Relaxed structures: HfNb5CrN7

In HfNb5CrN7, every Cr atom was replaced by Al, V, Mo or W. Each began in the structure of HfNb5CrN7, and the atoms and the lattice relaxed within its symmetry.

HfNb5CrN7 (I4mm), spin-polarized, relaxed in PBEsol (VASP):
{"group": "I4mm", "cell": {"a": 3.077, "c": 30.767}, "sites": [["Cr", "2a", 0, 0, 0.6397], ["Hf", "2a", 0, 0, 0.5022], ["N", "2a", 0, 0, 0.0012], ["N", "2a", 0, 0, 0.1452], ["N", "2a", 0, 0, 0.2879], ["N", "2a", 0, 0, 0.4318], ["N", "2a", 0, 0, 0.5738], ["N", "2a", 0, 0, 0.7077], ["N", "2a", 0, 0, 0.8527], ["Nb", "2a", 0, 0, 0.0788], ["Nb", "2a", 0, 0, 0.2144], ["Nb", "2a", 0, 0, 0.3603], ["Nb", "2a", 0, 0, 0.7798], ["Nb", "2a", 0, 0, 0.9247]]}

HfNb5AlN7 (I4mm), relaxed in PBEsol (VASP):
{"group": "I4mm", "cell": {"a": 3.064, "c": 30.91}, "sites": [["Al", "2a", 0, 0, 0.6436], ["Hf", "2a", 0, 0, 0.5041], ["N", "2a", 0, 0, 0.1432], ["N", "2a", 0, 0, 0.2881], ["N", "2a", 0, 0, 0.4318], ["N", "2a", 0, 0, 0.5799], ["N", "2a", 0, 0, 0.7068], ["N", "2a", 0, 0, 0.8524], ["N", "2a", 0, 0, 0.9977], ["Nb", "2a", 0, 0, 0.0718], ["Nb", "2a", 0, 0, 0.2159], ["Nb", "2a", 0, 0, 0.3602], ["Nb", "2a", 0, 0, 0.7796], ["Nb", "2a", 0, 0, 0.9247]]}

HfNb5VN7 (I4mm), spin-polarized, relaxed in PBEsol (VASP):
{"group": "I4mm", "cell": {"a": 3.073, "c": 30.837}, "sites": [["Hf", "2a", 0, 0, 0.5025], ["N", "2a", 0, 0, 0.0007], ["N", "2a", 0, 0, 0.1454], ["N", "2a", 0, 0, 0.2881], ["N", "2a", 0, 0, 0.4318], ["N", "2a", 0, 0, 0.5733], ["N", "2a", 0, 0, 0.7083], ["N", "2a", 0, 0, 0.8527], ["Nb", "2a", 0, 0, 0.0781], ["Nb", "2a", 0, 0, 0.2145], ["Nb", "2a", 0, 0, 0.3603], ["Nb", "2a", 0, 0, 0.7797], ["Nb", "2a", 0, 0, 0.9245], ["V", "2a", 0, 0, 0.6402]]}

HfNb5MoN7 (I4mm), unstable to distortion according to a learned potential, relaxed in PBEsol (VASP):
{"group": "I4mm", "cell": {"a": 3.079, "c": 31.197}, "sites": [["Hf", "2a", 0, 0, 0.4998], ["Mo", "2a", 0, 0, 0.6387], ["N", "2a", 0, 0, 0.0008], ["N", "2a", 0, 0, 0.1475], ["N", "2a", 0, 0, 0.2896], ["N", "2a", 0, 0, 0.4308], ["N", "2a", 0, 0, 0.5689], ["N", "2a", 0, 0, 0.7091], ["N", "2a", 0, 0, 0.8531], ["Nb", "2a", 0, 0, 0.0784], ["Nb", "2a", 0, 0, 0.2177], ["Nb", "2a", 0, 0, 0.3606], ["Nb", "2a", 0, 0, 0.7808], ["Nb", "2a", 0, 0, 0.9241]]}

HfNb5WN7 (I4mm), relaxed in PBEsol (VASP):
{"group": "I4mm", "cell": {"a": 3.078, "c": 31.231}, "sites": [["Hf", "2a", 0, 0, 0.4995], ["N", "2a", 0, 0, 0.0011], ["N", "2a", 0, 0, 0.148], ["N", "2a", 0, 0, 0.2901], ["N", "2a", 0, 0, 0.4309], ["N", "2a", 0, 0, 0.5688], ["N", "2a", 0, 0, 0.7083], ["N", "2a", 0, 0, 0.8532], ["Nb", "2a", 0, 0, 0.077], ["Nb", "2a", 0, 0, 0.2189], ["Nb", "2a", 0, 0, 0.3609], ["Nb", "2a", 0, 0, 0.7812], ["Nb", "2a", 0, 0, 0.9241], ["W", "2a", 0, 0, 0.6381]]}
